Relaxed structures: GaAl3N4

One point defect at a time was put into GaAl3N4: Ga-on-Al antisite (site 1 of 3); Al interstitial; Ga interstitial. The perfect cell has 32 atoms. Its lattice was held, and the atoms relaxed.

A neutral Ga-on-Al antisite (site 1 of 3) in GaAl3N4 (P3m1), 32-atom cell, relaxed in PBEsol (VASP):
{"group": "P3m1", "cell": {"a": 6.259, "c": 10.081}, "sites": [["Al", "1a", 0, 0, 0.5038], ["Al", "1a", 0, 0, 0.9971], ["Al", "3d", 0.0004, 0.5002, 0.9982], ["Al", "3d", 0.0012, 0.5006, 0.5025], ["Al", "3d", 0.1666, 0.3332, 0.7501], ["Ga", "1c", "2/3", "1/3", 0.2495], ["Ga", "1c", "2/3", "1/3", 0.7495], ["Ga", "3d", 0.1664, 0.3328, 0.2493], ["N", "1a", 0, 0, 0.3155], ["N", "1a", 0, 0, 0.8084], ["N", "1c", "2/3", "1/3", 0.0548], ["N", "1c", "2/3", "1/3", 0.5564], ["N", "3d", 0.0005, 0.5002, 0.3145], ["N", "3d", 0.0065, 0.5032, 0.8103], ["N", "3d", 0.1664, 0.3328, 0.0551], ["N", "3d", 0.1667, 0.3335, 0.5617]]}

A neutral Al interstitial in GaAl3N4 (P3m1), 32-atom cell, relaxed in PBEsol (VASP):
33
Lattice="3.1297 5.4208 0 3.1297 -5.4208 0 0 0 -10.0815" pbc="T T T"
Al 3.165 3.593 -9.946
N 1.636 -2.752 -9.798
Al 3.274 -1.755 -9.846
Al 4.722 0.752 -9.846
N 1.559 0.907 -8.225
N 3.197 -1.759 -7.977
N 4.687 0.821 -7.977
N 3.083 3.641 -8.025
Al 1.566 -2.711 -7.746
Al 0.041 0.008 -7.558
Al 1.579 2.671 -7.558
Al 3.072 0.033 -7.545
N 3.145 -5.354 -5.716
N 4.644 -2.757 -5.716
N 3.031 0.057 -5.724
N 4.625 2.751 -5.602
Al 3.152 -1.74 -5.289
Al 4.647 0.851 -5.289
Al 2.969 3.706 -5.265
Al 1.531 0.923 -5.038
Al 4.554 2.792 -3.562
N 3.112 -1.721 -3.43
N 4.611 0.876 -3.43
N 2.961 3.711 -3.374
N 1.541 0.917 -3.156
Ga 4.617 -2.668 -2.562
Ga 3.124 0.003 -2.598
Ga 6.184 0.046 -2.562
Ga 2.132 -3.038 -1.533
N 3.181 -0.03 -0.555
N 1.636 2.729 -0.507
N 3.149 5.35 -0.507
Al 1.587 0.89 -0.034

A neutral Ga interstitial in GaAl3N4 (P3m1), 32-atom cell, relaxed in PBEsol (VASP):
33
Lattice="3.1297 5.4208 0 3.1297 -5.4208 0 0 0 -10.0815" pbc="T T T"
Al 1.556 0.958 -10.06
Al 4.686 0.986 -9.912
N 1.556 -2.585 -9.823
Al 3.256 -1.694 -9.793
Al 2.986 3.727 -9.793
N 1.556 0.932 -8.178
N 4.686 0.89 -8.01
N 3.198 -1.74 -7.949
N 3.044 3.681 -7.949
Al 1.556 -2.672 -7.687
Al 3.142 -5.357 -7.518
Al 3.1 0.064 -7.518
Al 1.556 2.682 -7.491
N 0.05 0.016 -5.676
N 3.063 0.016 -5.676
N 1.556 2.648 -5.677
N 4.686 2.674 -5.659
Al 3.161 -1.798 -5.238
Al 4.686 0.795 -5.237
Al 3.081 3.623 -5.238
Al 1.556 0.908 -5.025
N 3.211 -1.822 -3.387
N 3.031 3.599 -3.387
N 4.686 0.658 -3.346
Ga 4.686 2.514 -3.299
N 1.556 0.933 -3.143
Ga 4.686 -2.68 -2.552
Ga 3.1 -0.05 -2.54
Ga 3.143 5.37 -2.54
Ga 1.556 -1.753 -1.459
N 4.686 -2.633 -0.517
N 3.177 0.079 -0.462
N 6.195 0.079 -0.462
